Hexagonal SrCaNCl from first principles

This crystal was built from SrCaNI (P63mc) by replacing I by Cl, then relaxing it anew from a structure of space group P-6m2.

We optimised the atoms and lattice with plane-wave r2SCAN in our DFT code, keeping the symmetry. We then ran G0W0@r2SCAN (VASP) on the result. For comparison we relaxed it with PBEsol (our DFT code).

Computing times, on virtual CPUs of a shared AMD EPYC server
Method | k-points | One run
r2SCAN (our DFT code) | 8×8×2 | 33 s on 1 CPU
PBEsol (our DFT code) | 8×8×2 | 17 s on 1 CPU
r2SCAN+D4 (our DFT code) | 8×8×2 | 20 s on 1 CPU
MGGAC (VASP) | 8×8×2 | not given
HSE12s (VASP) | 4×4×1 | not given
HSE06 (VASP) | 4×4×1 | not given
G0W0@r2SCAN (VASP) | 4×4×1 | not given
evGW@r2SCAN (VASP) | 4×4×1 | not given
One run is the wall time to compute the 8-atom cell from scratch, at fixed geometry with those k-points, plus any analysis of its bands, orbitals and charges, which differs between methods.

The G0W0@r2SCAN gap is rough, as its basis and k-mesh aren't fully converged.

Property | Method and value
Band gap (eV) | r2SCAN gives 2.57, G0W0@r2SCAN gives 3.64, PBEsol gives 2.13
Formation energy (eV/atom) | r2SCAN gives −1.734, PBEsol gives −1.580
Volume per atom (Å³) | r2SCAN gives 20.96, PBEsol gives 20.39
Mean static permittivity | r2SCAN gives 13.1, PBEsol gives 14.6

In r2SCAN the gap is direct; the valence edge is mainly N p; the conduction edge is mainly Sr d and Ca d. evGW@r2SCAN tends to overestimate gaps. The self-consistent evGW@r2SCAN in the program VASP gives a band gap of 3.97 eV.

At 0 K, r2SCAN finds no imaginary vibration at the zone centre. In r2SCAN another structure, of space group R3m, lies 5 meV/atom lower.

The crystal is hexagonal (P-6m2). Its primitive cell in JSON:
{"lattice_angstrom": [[3.7561, 0.0, 0.0], [-1.8781, 3.2529, 0.0], [0.0, 0.0, 13.724]], "species": ["N", "N", "Ca", "Ca", "Sr", "Sr", "Cl", "Cl"], "fractional": [[0.6667, 0.3333, 0.2373], [0.6667, 0.3333, 0.7627], [0.3333, 0.6667, 0.1498], [0.3333, 0.6667, 0.8502], [0.0, 0.0, 0.3373], [0.0, 0.0, 0.6627], [0.0, 0.0, 0.0], [0.3333, 0.6667, 0.5]]}